Relaxed structures: Sc2Zr3Zn2

In Sc2Zr3Zn2, one Zn atom in 8 (next to 4 Sc, 3 Zn and 4 Zr) was replaced by Mg or Au. All runs used one cell of 28 atoms, in which the atoms and the lattice relaxed.

Sc2Zr3Zn2 (R3m), relaxed in r2SCAN+D3(BJ)-ATM:
{"group": "R3m", "cell": {"a": 4.797, "c": 21.507}, "sites": [["Sc", "3a", 0, 0, 0.4252], ["Sc", "3a", 0, 0, 0], ["Zn", "3a", 0, 0, 0.2953], ["Zn", "3a", 0, 0, 0.7054], ["Zr", "3a", 0, 0, 0.1639], ["Zr", "3a", 0, 0, 0.5742], ["Zr", "3a", 0, 0, 0.837]]}

Sc2Zr3Zn2 (R3m), relaxed in HSE06:
{"group": "R3m", "cell": {"a": 4.832, "c": 21.683}, "sites": [["Sc", "3a", 0, 0, 0.4266], ["Sc", "3a", 0, 0, 0.9998], ["Zn", "3a", 0, 0, 0.2957], ["Zn", "3a", 0, 0, 0.7048], ["Zr", "3a", 0, 0, 0.1642], ["Zr", "3a", 0, 0, 0.5731], ["Zr", "3a", 0, 0, 0.8369]]}

Mg substituting for Zn (next to 4 Sc, 3 Zn and 4 Zr) in Sc2Zr3Zn2 (R3m), 1 in 8, relaxed in r2SCAN:
{"group": "R3m", "cell": {"a": 9.695, "c": 21.646}, "sites": [["Mg", "3a", 0, 0, 0.2948], ["Sc", "3a", 0, 0, 0.0026], ["Sc", "3a", 0, 0, 0.4296], ["Sc", "9b", 0.1673, 0.3346, 0.7587], ["Sc", "9b", 0.1711, 0.3423, 0.3338], ["Zn", "3a", 0, 0, 0.7054], ["Zn", "9b", 0.1669, 0.3339, 0.6278], ["Zn", "9b", 0.1711, 0.3422, 0.0386], ["Zr", "3a", 0, 0, 0.1625], ["Zr", "3a", 0, 0, 0.5736], ["Zr", "3a", 0, 0, 0.8351], ["Zr", "9b", 0.0006, 0.5003, 0.1631], ["Zr", "9b", 0.0022, 0.5011, 0.8384], ["Zr", "9b", 0.0086, 0.5043, 0.5733]]}

Mg substituting for Zn (next to 4 Sc, 3 Zn and 4 Zr) in Sc2Zr3Zn2 (R3m), 1 in 8, relaxed in PBEsol:
{"group": "R3m", "cell": {"a": 9.593, "c": 21.372}, "sites": [["Mg", "3a", 0, 0, 0.2942], ["Sc", "3a", 0, 0, 0.0019], ["Sc", "3a", 0, 0, 0.4295], ["Sc", "9b", 0.1673, 0.3346, 0.7586], ["Sc", "9b", 0.171, 0.3421, 0.3337], ["Zn", "3a", 0, 0, 0.7061], ["Zn", "9b", 0.167, 0.3339, 0.6275], ["Zn", "9b", 0.1704, 0.3408, 0.0392], ["Zr", "3a", 0, 0, 0.161], ["Zr", "3a", 0, 0, 0.5739], ["Zr", "3a", 0, 0, 0.8363], ["Zr", "9b", 0.0004, 0.5002, 0.1623], ["Zr", "9b", 0.0019, 0.501, 0.8393], ["Zr", "9b", 0.008, 0.504, 0.5734]]}

Mg substituting for Zn (next to 4 Sc, 3 Zn and 4 Zr) in Sc2Zr3Zn2 (R3m), 1 in 8, relaxed in r2SCAN+D3(BJ)-ATM:
{"group": "R3m", "cell": {"a": 9.644, "c": 21.567}, "sites": [["Mg", "3a", 0, 0, 0.2949], ["Sc", "3a", 0, 0, 0.0027], ["Sc", "3a", 0, 0, 0.4294], ["Sc", "9b", 0.1674, 0.3348, 0.7584], ["Sc", "9b", 0.171, 0.3419, 0.3339], ["Zn", "3a", 0, 0, 0.7052], ["Zn", "9b", 0.1668, 0.3337, 0.628], ["Zn", "9b", 0.171, 0.3419, 0.0385], ["Zr", "3a", 0, 0, 0.1626], ["Zr", "3a", 0, 0, 0.5738], ["Zr", "3a", 0, 0, 0.835], ["Zr", "9b", 0.0004, 0.5002, 0.1631], ["Zr", "9b", 0.0022, 0.5011, 0.8383], ["Zr", "9b", 0.0087, 0.5043, 0.5735]]}

Mg substituting for Zn (next to 4 Sc, 3 Zn and 4 Zr) in Sc2Zr3Zn2 (R3m), 1 in 8, relaxed in HSE06:
{"group": "R3m", "cell": {"a": 9.711, "c": 21.745}, "sites": [["Mg", "3a", 0, 0, 0.2949], ["Sc", "3a", 0, 0, 0.0018], ["Sc", "3a", 0, 0, 0.4299], ["Sc", "9b", 0.167, 0.334, 0.7599], ["Sc", "9b", 0.1706, 0.3412, 0.3338], ["Zn", "3a", 0, 0, 0.7048], ["Zn", "9b", 0.1672, 0.3344, 0.6287], ["Zn", "9b", 0.1699, 0.3398, 0.0376], ["Zr", "3a", 0, 0, 0.1628], ["Zr", "3a", 0, 0, 0.5728], ["Zr", "3a", 0, 0, 0.8354], ["Zr", "9b", 0.0003, 0.5002, 0.1638], ["Zr", "9b", 0.0018, 0.5009, 0.8379], ["Zr", "9b", 0.0066, 0.5033, 0.5724]]}

Au substituting for Zn (next to 4 Sc, 3 Zn and 4 Zr) in Sc2Zr3Zn2 (R3m), 1 in 8, relaxed in r2SCAN:
{"group": "R3m", "cell": {"a": 9.659, "c": 21.608}, "sites": [["Au", "3a", 0, 0, 0.2968], ["Sc", "3a", 0, 0, 0.426], ["Sc", "3a", 0, 0, 0.9995], ["Sc", "9b", 0.0016, 0.5008, 0.4254], ["Sc", "9b", 0.1668, 0.3337, 0.3332], ["Zn", "3a", 0, 0, 0.7062], ["Zn", "9b", 0.0071, 0.5035, 0.7064], ["Zn", "9b", 0.1668, 0.3335, 0.6282], ["Zr", "3a", 0, 0, 0.1608], ["Zr", "3a", 0, 0, 0.5747], ["Zr", "3a", 0, 0, 0.8378], ["Zr", "9b", 0.0001, 0.5001, 0.5734], ["Zr", "9b", 0.0002, 0.5001, 0.1641], ["Zr", "9b", 0.167, 0.3341, 0.1702]]}

Au substituting for Zn (next to 4 Sc, 3 Zn and 4 Zr) in Sc2Zr3Zn2 (R3m), 1 in 8, relaxed in PBEsol:
{"group": "R3m", "cell": {"a": 9.558, "c": 21.34}, "sites": [["Au", "3a", 0, 0, 0.2962], ["Sc", "3a", 0, 0, 0.4262], ["Sc", "3a", 0, 0, 0.9995], ["Sc", "9b", 0.0014, 0.5007, 0.4254], ["Sc", "9b", 0.1672, 0.3344, 0.3329], ["Zn", "3a", 0, 0, 0.7068], ["Zn", "9b", 0.0061, 0.503, 0.7069], ["Zn", "9b", 0.1668, 0.3337, 0.6277], ["Zr", "3a", 0, 0, 0.16], ["Zr", "3a", 0, 0, 0.5748], ["Zr", "3a", 0, 0, 0.8388], ["Zr", "9b", 0.0002, 0.5001, 0.1632], ["Zr", "9b", 0.0005, 0.5002, 0.5735], ["Zr", "9b", 0.167, 0.334, 0.1713]]}

Au substituting for Zn (next to 4 Sc, 3 Zn and 4 Zr) in Sc2Zr3Zn2 (R3m), 1 in 8, relaxed in r2SCAN+D3(BJ)-ATM:
{"group": "R3m", "cell": {"a": 9.614, "c": 21.515}, "sites": [["Au", "3a", 0, 0, 0.2959], ["Sc", "3a", 0, 0, 0.4257], ["Sc", "3a", 0, 0, 0.9997], ["Sc", "9b", 0.0019, 0.501, 0.4252], ["Sc", "9b", 0.1669, 0.3338, 0.3334], ["Zn", "3a", 0, 0, 0.7061], ["Zn", "9b", 0.0002, 0.5001, 0.2949], ["Zn", "9b", 0.0076, 0.5038, 0.7067], ["Zr", "3a", 0, 0, 0.1603], ["Zr", "3a", 0, 0, 0.5748], ["Zr", "3a", 0, 0, 0.8376], ["Zr", "9b", 0.0003, 0.5002, 0.1639], ["Zr", "9b", 0.0008, 0.5004, 0.5737], ["Zr", "9b", 0.167, 0.3339, 0.1704]]}

Au substituting for Zn (next to 4 Sc, 3 Zn and 4 Zr) in Sc2Zr3Zn2 (R3m), 1 in 8, relaxed in HSE06:
{"group": "R3m", "cell": {"a": 9.675, "c": 21.71}, "sites": [["Au", "3a", 0, 0, 0.2978], ["Sc", "3a", 0, 0, 0.0006], ["Sc", "3a", 0, 0, 0.4269], ["Sc", "9b", 0.0003, 0.5002, 0.9993], ["Sc", "9b", 0.0015, 0.5007, 0.4267], ["Zn", "3a", 0, 0, 0.705], ["Zn", "9b", 0.0052, 0.5026, 0.7056], ["Zn", "9b", 0.1667, 0.3335, 0.6288], ["Zr", "3a", 0, 0, 0.1619], ["Zr", "3a", 0, 0, 0.5734], ["Zr", "3a", 0, 0, 0.8374], ["Zr", "9b", 0.0005, 0.5003, 0.1643], ["Zr", "9b", 0.0007, 0.5004, 0.5725], ["Zr", "9b", 0.1668, 0.3336, 0.17]]}
